Relaxed structures: Mo2FeB2

A uniaxial stress strained Mo2FeB2 along [100]. Positive strain is tensile. The atoms and the rest of the lattice relaxed, so that the only stress is the imposed one.

Mo2FeB2 (P4/mbm), -1% uniaxial strain along [100], spin-polarized, relaxed in PBEsol (VASP):
{"group": "Pbam", "cell": {"a": 5.648, "b": 5.721, "c": 3.15}, "sites": [["B", "4g", 0.1153, 0.6129, 0], ["Fe", "2a", 0, 0, 0], ["Mo", "4h", 0.1775, 0.3223, 0.5]]}

Mo2FeB2 (P4/mbm), +1% uniaxial strain along [100], spin-polarized, relaxed in PBEsol (VASP):
{"group": "Pbam", "cell": {"a": 5.689, "b": 5.762, "c": 3.129}, "sites": [["B", "4g", 0.1149, 0.3875, 0], ["Fe", "2a", 0, 0, 0], ["Mo", "4h", 0.1775, 0.6778, 0.5]]}

Mo2FeB2 (P4/mbm), +2% uniaxial strain along [100], spin-polarized, relaxed in PBEsol (VASP):
{"group": "Pbam", "cell": {"a": 5.673, "b": 5.819, "c": 3.119}, "sites": [["B", "4g", 0.1159, 0.389, 0], ["Fe", "2a", 0, 0, 0], ["Mo", "4h", 0.1775, 0.678, 0.5]]}

Mo2FeB2 (P4/mbm), +2% uniaxial strain along [100], other dimensions held, spin-polarized, relaxed in PBEsol (VASP):
{"group": "Pbam", "cell": {"a": 5.705, "b": 5.819, "c": 3.139}, "sites": [["B", "4g", 0.1153, 0.3885, 0], ["Fe", "2a", 0, 0, 0], ["Mo", "4h", 0.1774, 0.6779, 0.5]]}
